Relaxed structures: Ga5AlB2N8

In Ga5AlB2N8 at 3 GPa, every Ga atom was replaced by Sc or In. Each began in the structure of Ga5AlB2N8, and the atoms and the lattice relaxed at 3 GPa within its symmetry.

Ga5AlB2N8 (P3m1), at 3 GPa, relaxed in r2SCAN (VASP):
{"group": "P3m1", "cell": {"a": 3.03, "c": 19.791}, "sites": [["Al", "1a", 0, 0, 0.8656], ["B", "1c", "2/3", "1/3", 0.2547], ["B", "1c", "2/3", "1/3", 0.7587], ["Ga", "1a", 0, 0, 0.1306], ["Ga", "1a", 0, 0, 0.3672], ["Ga", "1a", 0, 0, 0.6345], ["Ga", "1c", "2/3", "1/3", 0.5009], ["Ga", "1c", "2/3", "1/3", 0.9969], ["N", "1a", 0, 0, 0.2286], ["N", "1a", 0, 0, 0.464], ["N", "1a", 0, 0, 0.7324], ["N", "1a", 0, 0, 0.9593], ["N", "1c", "2/3", "1/3", 0.0936], ["N", "1c", "2/3", "1/3", 0.3309], ["N", "1c", "2/3", "1/3", 0.5976], ["N", "1c", "2/3", "1/3", 0.8344]]}

Sc5AlB2N8 (P3m1), at 3 GPa, relaxed in r2SCAN (VASP) (doubtful: two programs disagree under PBEsol):
{"group": "P3m1", "cell": {"a": 3.286, "c": 20.161}, "sites": [["Al", "1a", 0, 0, 0.8587], ["B", "1c", "2/3", "1/3", 0.2563], ["B", "1c", "2/3", "1/3", 0.7678], ["N", "1a", 0, 0, 0.2339], ["N", "1a", 0, 0, 0.4622], ["N", "1a", 0, 0, 0.7463], ["N", "1a", 0, 0, 0.9512], ["N", "1c", "2/3", "1/3", 0.0909], ["N", "1c", "2/3", "1/3", 0.3273], ["N", "1c", "2/3", "1/3", 0.6033], ["N", "1c", "2/3", "1/3", 0.8393], ["Sc", "1a", 0, 0, 0.1286], ["Sc", "1a", 0, 0, 0.3575], ["Sc", "1a", 0, 0, 0.6409], ["Sc", "1c", "2/3", "1/3", 0.4992], ["Sc", "1c", "2/3", "1/3", 0.9867]]}

Sc5AlB2N8 (P3m1), at 3 GPa, relaxed in PBEsol (Quantum ESPRESSO) (doubtful: two programs disagree under PBEsol):
{"group": "P3m1", "cell": {"a": 3.249, "c": 20.148}, "sites": [["Al", "1a", 0, 0, 0.8596], ["B", "1c", "2/3", "1/3", 0.2557], ["B", "1c", "2/3", "1/3", 0.7661], ["N", "1a", 0, 0, 0.234], ["N", "1a", 0, 0, 0.462], ["N", "1a", 0, 0, 0.7448], ["N", "1a", 0, 0, 0.9526], ["N", "1c", "2/3", "1/3", 0.0917], ["N", "1c", "2/3", "1/3", 0.3273], ["N", "1c", "2/3", "1/3", 0.6024], ["N", "1c", "2/3", "1/3", 0.8387], ["Sc", "1a", 0, 0, 0.1294], ["Sc", "1a", 0, 0, 0.3583], ["Sc", "1a", 0, 0, 0.64], ["Sc", "1c", "2/3", "1/3", 0.4991], ["Sc", "1c", "2/3", "1/3", 0.9883]]}

In5AlB2N8 (P3m1), at 3 GPa, relaxed in r2SCAN (VASP):
{"group": "P3m1", "cell": {"a": 3.27, "c": 21.368}, "sites": [["Al", "1a", 0, 0, 0.8611], ["B", "1c", "2/3", "1/3", 0.2546], ["B", "1c", "2/3", "1/3", 0.7689], ["In", "1a", 0, 0, 0.1303], ["In", "1a", 0, 0, 0.3633], ["In", "1a", 0, 0, 0.6451], ["In", "1c", "2/3", "1/3", 0.5042], ["In", "1c", "2/3", "1/3", 0.9894], ["N", "1a", 0, 0, 0.2303], ["N", "1a", 0, 0, 0.4616], ["N", "1a", 0, 0, 0.7451], ["N", "1a", 0, 0, 0.9466], ["N", "1c", "2/3", "1/3", 0.0876], ["N", "1c", "2/3", "1/3", 0.3228], ["N", "1c", "2/3", "1/3", 0.6025], ["N", "1c", "2/3", "1/3", 0.8366]]}

In5AlB2N8 (P3m1), at 3 GPa, relaxed in PBEsol (Quantum ESPRESSO):
{"group": "P3m1", "cell": {"a": 3.25, "c": 21.427}, "sites": [["Al", "1a", 0, 0, 0.8611], ["B", "1c", "2/3", "1/3", 0.254], ["B", "1c", "2/3", "1/3", 0.7681], ["In", "1a", 0, 0, 0.1308], ["In", "1a", 0, 0, 0.3639], ["In", "1a", 0, 0, 0.6453], ["In", "1c", "2/3", "1/3", 0.5046], ["In", "1c", "2/3", "1/3", 0.9898], ["N", "1a", 0, 0, 0.2304], ["N", "1a", 0, 0, 0.4616], ["N", "1a", 0, 0, 0.745], ["N", "1a", 0, 0, 0.9469], ["N", "1c", "2/3", "1/3", 0.0876], ["N", "1c", "2/3", "1/3", 0.3224], ["N", "1c", "2/3", "1/3", 0.6024], ["N", "1c", "2/3", "1/3", 0.8362]]}
